Relaxed structures: SrLa2O4

In SrLa2O4, one O atom in 16 (next to 2 La and 2 Sr) was replaced by H, S or Se. All runs used one cell of 28 atoms, in which the atoms and the lattice relaxed.

H substituting for O (next to 2 La and 2 Sr) in SrLa2O4 (Cmcm), 1 in 16, relaxed in r2SCAN (VASP):
28
Lattice="-1.7685 5.9785 0 7.0568 -0.0051 0 -3.5284 0.0026 -11.4982" pbc="T T T"
O -5.277 5.961 -11.481
O -0.021 0.009 -11.438
La -3.533 4.36 -10.768
La -0.004 4.417 -10.647
O -1.796 2.75 -10.203
O 1.787 2.749 -10.192
Sr 0.061 1.438 -8.624
Sr 3.486 1.448 -8.624
O 0.006 5.622 -8.624
H -3.529 5.706 -8.624
O 1.787 2.749 -7.055
O -1.796 2.75 -7.045
La -0.004 4.417 -6.6
La 3.524 4.355 -6.48
O -0.021 0.009 -5.809
O 1.78 5.956 -5.766
La 1.748 1.531 -4.894
La -1.756 1.55 -4.897
O 0.005 3.22 -4.471
O 3.52 3.242 -4.461
O 1.762 0.361 -2.878
O 5.291 0.359 -2.871
Sr 1.756 4.585 -2.902
Sr -1.773 4.587 -2.847
O -0.008 3.244 -1.288
O 3.534 3.217 -1.278
La 1.773 1.548 -0.852
La 5.277 1.529 -0.855

H substituting for O (next to 2 La and 2 Sr) in SrLa2O4 (Cmcm), 1 in 16, relaxed in PBEsol (VASP):
28
Lattice="-1.7548 5.9374 0 7.0051 -0.0042 0 -3.5026 0.0021 -11.3879" pbc="T T T"
O -5.237 5.921 -11.369
O -0.022 0.01 -11.322
La -3.506 4.332 -10.657
La -0.004 4.386 -10.546
O -1.782 2.737 -10.107
O 1.774 2.733 -10.095
Sr 0.06 1.424 -8.541
Sr 3.459 1.436 -8.541
O 0.007 5.591 -8.541
H -3.504 5.683 -8.541
O -1.782 2.737 -6.975
O 1.774 2.733 -6.987
La -0.004 4.386 -6.535
La 3.499 4.328 -6.425
O -0.022 0.01 -5.76
O 1.768 5.917 -5.712
La -1.742 1.539 -4.851
La 1.738 1.521 -4.853
O 0.007 3.192 -4.431
O 3.494 3.213 -4.421
O 1.749 0.349 -2.852
Sr 1.743 4.554 -2.876
O 5.252 0.347 -2.842
Sr -1.759 4.556 -2.818
O -0.008 3.216 -1.273
O 3.509 3.19 -1.263
La 1.76 1.537 -0.843
La 5.241 1.519 -0.841

S substituting for O (next to 2 La and 2 Sr) in SrLa2O4 (Cmcm), 1 in 16, relaxed in r2SCAN (VASP):
28
Lattice="-1.8904 6.0245 0 7.1326 -0.1289 0 -3.5663 0.0644 -11.8836" pbc="T T T"
La -3.552 4.468 -11.397
La 0.056 4.418 -10.927
O -1.869 2.93 -10.692
O 1.752 2.709 -10.642
Sr 0.1 1.349 -8.913
Sr 3.461 1.836 -8.913
S -4.049 5.592 -8.913
O -0.186 5.647 -8.913
O 1.752 2.709 -7.183
O -1.869 2.93 -7.134
La 0.056 4.418 -6.899
La 3.58 4.339 -6.428
O -1.844 6.023 -5.893
O 1.641 5.816 -5.597
La 1.742 1.466 -4.999
La -1.772 1.65 -4.997
O 0.019 3.141 -4.686
O 3.557 3.061 -4.477
Sr 1.568 4.642 -3.178
O 5.315 0.274 -3.015
O 1.748 0.338 -2.926
Sr -1.999 4.706 -2.764
O -0.009 3.126 -1.465
O 3.586 3.077 -1.256
La 5.308 1.401 -0.943
La 1.794 1.586 -0.945
O -1.925 5.88 -0.344
O 1.722 5.958 -0.049

S substituting for O (next to 2 La and 2 Sr) in SrLa2O4 (Cmcm), 1 in 16, relaxed in PBEsol (VASP):
28
Lattice="-1.8979 5.994 0 7.0892 -0.1508 0 -3.5446 0.0754 -11.7634" pbc="T T T"
La -3.541 4.457 -11.283
La 0.053 4.386 -10.811
O -1.878 2.931 -10.589
O 1.745 2.691 -10.536
Sr 0.105 1.309 -8.823
Sr 3.438 1.816 -8.823
S -4.07 5.572 -8.823
O -0.187 5.621 -8.823
O 1.745 2.691 -7.109
O -1.878 2.931 -7.056
La 0.053 4.386 -6.834
La 3.548 4.306 -6.363
O 0.058 0.009 -5.875
O 1.602 5.777 -5.534
La 1.725 1.452 -4.954
La -1.773 1.647 -4.956
O 0.018 3.115 -4.658
O 3.537 3.021 -4.43
Sr 1.52 4.616 -3.162
O 5.275 0.244 -2.99
O 1.73 0.319 -2.892
Sr -2.025 4.691 -2.72
O -0.008 3.096 -1.451
O 3.563 3.039 -1.224
La 5.269 1.377 -0.928
La 1.771 1.572 -0.926
O -1.943 5.853 -0.348
O 3.602 -0.066 -0.007
